LuPt2Al2 (P4/nmm)

LuPt2Al2 was built from LaPd2Al2 (P4/nmm) by replacing Pd by Pt, then replacing La by Lu.

Structure relaxed by PBEsol in the program VASP. Relaxed separately: the machine-learned potential SevenNet-0 and r2SCAN (VASP).

Computing times, on virtual CPUs of a shared Intel Xeon server
Method | k-points | One run
PBEsol (VASP) | 7×7×3 | 2.6 min on 1 CPU
r2SCAN+SOC (VASP) | 7×7×3 | 2.4 min on 12 CPUs
r2SCAN (VASP) | 7×7×3 | 2.5 min on 2 CPUs
MS-B86bl (VASP) | 7×7×3 | 77 s on 4 CPUs
SevenNet-0 | n/a | under 1 s on 1 CPU
One run is the wall time to compute the 10-atom cell from scratch, at fixed geometry with those k-points, plus any analysis of its bands, orbitals and charges, which differs between methods.

The density of states is a broadened average over interpolated bands, and can be 20% or more from the value at the Fermi level itself.

The crystal is tetragonal (P4/nmm). Its primitive cell in POSCAR format:
LuPt2Al2
1.0
4.0523 0 0
0 4.0523 0
0 0 10.6932
Al Pt Lu
4 4 2
Direct
0 0 0.5
0.5 0.5 0.5
0.5 0 0.8665
0 0.5 0.1335
0 0 0
0.5 0.5 0
0.5 0 0.6405
0 0.5 0.3595
0.5 0 0.2527
0 0.5 0.7473

Property | PBEsol | SevenNet-0 | r2SCAN
Formation energy (eV/atom) | −1.055 | −1.100 | −1.175
Volume per atom (Å³) | 17.56 | 18.12 | 17.76
Bulk modulus (GPa) | n/a | 122 | n/a
Density of states at E_F (states/eV per atom) | 0.45 | n/a | 0.43

It has no band gap in PBEsol, and the states at the Fermi level are mainly Pt d, Lu d and Pt p. With 9×9×4 k-points in place of 7×7×3, PBEsol gives a density of states at E_F of 0.49 states/eV per atom.

At 0 K, SevenNet-0 finds a vibration that is very soft or unstable.